Ta3Ir6Cu2Au (Immm)

This crystal was modelled from TaIr2Cu (I4/mmm) by replacing 33.3% of the Cu by Au in an ordered pattern.

The DFT code relaxed the cell in r2SCAN, with the DFT code's soft PAW datasets, plane waves to 500 eV, Gaussian smearing of 0.1 eV. A copy was also relaxed with the hybrid HSE06, PBEsol and the machine-learned potential MACE-MPA-0.

Computing times, on virtual CPUs of a shared AMD EPYC server
Method | k-points | One run
r2SCAN | 9×9×9 | 2.3 min on 2 CPUs
PBEsol | 9×9×9 | 2.6 min on 1 CPU
r2SCAN+SOC | 9×9×9 | 1.9 min on 6 CPUs
HSE06 | 9×9×9 | 98 s on 16 CPUs
MACE-MPA-0 | n/a | under 1 s on 1 CPU
One run is the wall time to compute the 12-atom cell from scratch, at fixed geometry with those k-points, plus any analysis of its bands, orbitals and charges, which differs between methods.

HSE06 tends to make a metal's bands too wide and its moments too large, so a GGA is often nearer to measurement. The density of states is a broadened average over interpolated bands, and can be 20% or more from the value at the Fermi level itself.

Property | r2SCAN | HSE06 | PBEsol | MACE-MPA-0
Formation energy (eV/atom) | −0.447 | −0.512 | −0.393 | −0.402
Volume per atom (Å³) | 14.84 | 14.77 | 14.64 | 15.00
Bulk modulus (GPa) | n/a | n/a | 293 | 271
Density of states within 0.4 eV of E_F (states/eV per atom) | 0.53 | 0.34 | 0.59 | n/a
Shear modulus (GPa) | n/a | n/a | 126 | 108
Debye temperature from elasticity (K) | n/a | n/a | 349 | 326

It has no band gap in r2SCAN. It has none in HSE06 either.

At 0 K, r2SCAN finds no imaginary vibration at the zone centre.

The crystal is orthorhombic (Immm). Its primitive cell in extended XYZ format, in Å:
12
Lattice="4.0267 0 0 2.0134 -6.0362 -3.6642 -2.0134 6.0362 -3.6642" pbc="T T T"
Au 0 0 -3.664
Cu 0 3.998 -3.664
Cu 4.027 -3.998 -3.664
Ta 0 0 0
Ta 2.013 -2.018 -3.664
Ta 2.013 2.018 -3.664
Ir 0 2.044 -5.538
Ir 2.013 0 -1.746
Ir 4.027 -2.044 -5.538
Ir 2.013 0 -5.583
Ir 4.027 -2.044 -1.79
Ir 0 2.044 -1.79